Relaxed structures: Mg4TeSe3

One point defect at a time was put into strained Mg4TeSe3: Se vacancy (site 1 of 3); Se vacancy (site 2 of 3). The perfect cell has 32 atoms. Its lattice was held, and the atoms relaxed.

Mg4TeSe3 (R3m), under -3% of biaxial strain in the (0001) plane (on the ordered crystal's own axes), relaxed in PBE:
{"group": "R3m", "cell": {"a": 4.197, "c": 43.456}, "sites": [["Mg", "3a", 0, 0, 0.0055], ["Mg", "3a", 0, 0, 0.2463], ["Mg", "3a", 0, 0, 0.4993], ["Mg", "3a", 0, 0, 0.7524], ["Se", "3a", 0, 0, 0.065], ["Se", "3a", 0, 0, 0.5589], ["Se", "3a", 0, 0, 0.812], ["Te", "3a", 0, 0, 0.3106]]}

A neutral Se vacancy (site 1 of 3) in Mg4TeSe3 (R3m), under -3% of biaxial strain in the (0001) plane (on the ordered crystal's own axes), 32-atom cell, relaxed in PBE:
{"group": "R3m", "cell": {"a": 8.393, "c": 43.456}, "sites": [["Mg", "3a", 0, 0, 0.2518], ["Mg", "3a", 0, 0, 0.5152], ["Mg", "3a", 0, 0, 0.7461], ["Mg", "3a", 0, 0, 0.9977], ["Mg", "9b", 0.021, 0.5105, 0.25], ["Mg", "9b", 0.1668, 0.3337, 0.3324], ["Mg", "9b", 0.167, 0.334, 0.0806], ["Mg", "9b", 0.1677, 0.3354, 0.8384], ["Se", "3a", 0, 0, 0.0587], ["Se", "3a", 0, 0, 0.3116], ["Se", "9b", 0.0009, 0.5004, 0.0589], ["Se", "9b", 0.0014, 0.5007, 0.5648], ["Se", "9b", 0.0037, 0.5018, 0.3102], ["Te", "3a", 0, 0, 0.8103], ["Te", "9b", 0.1736, 0.3472, 0.1459]]}

A neutral Se vacancy (site 2 of 3) in Mg4TeSe3 (R3m), under -3% of biaxial strain in the (0001) plane (on the ordered crystal's own axes), 32-atom cell, relaxed in PBE:
{"group": "R3m", "cell": {"a": 8.393, "c": 43.456}, "sites": [["Mg", "3a", 0, 0, 0.0055], ["Mg", "3a", 0, 0, 0.2445], ["Mg", "3a", 0, 0, 0.499], ["Mg", "3a", 0, 0, 0.76], ["Mg", "9b", 0.0235, 0.5118, 0.4971], ["Mg", "9b", 0.167, 0.334, 0.5794], ["Mg", "9b", 0.1672, 0.3344, 0.3396], ["Mg", "9b", 0.1673, 0.3347, 0.0857], ["Se", "3a", 0, 0, 0.0651], ["Se", "3a", 0, 0, 0.5588], ["Se", "9b", 0.0017, 0.5009, 0.812], ["Se", "9b", 0.0038, 0.5019, 0.5573], ["Se", "9b", 0.1706, 0.3411, 0.3999], ["Te", "3a", 0, 0, 0.3105], ["Te", "9b", 0.0007, 0.5004, 0.3106]]}
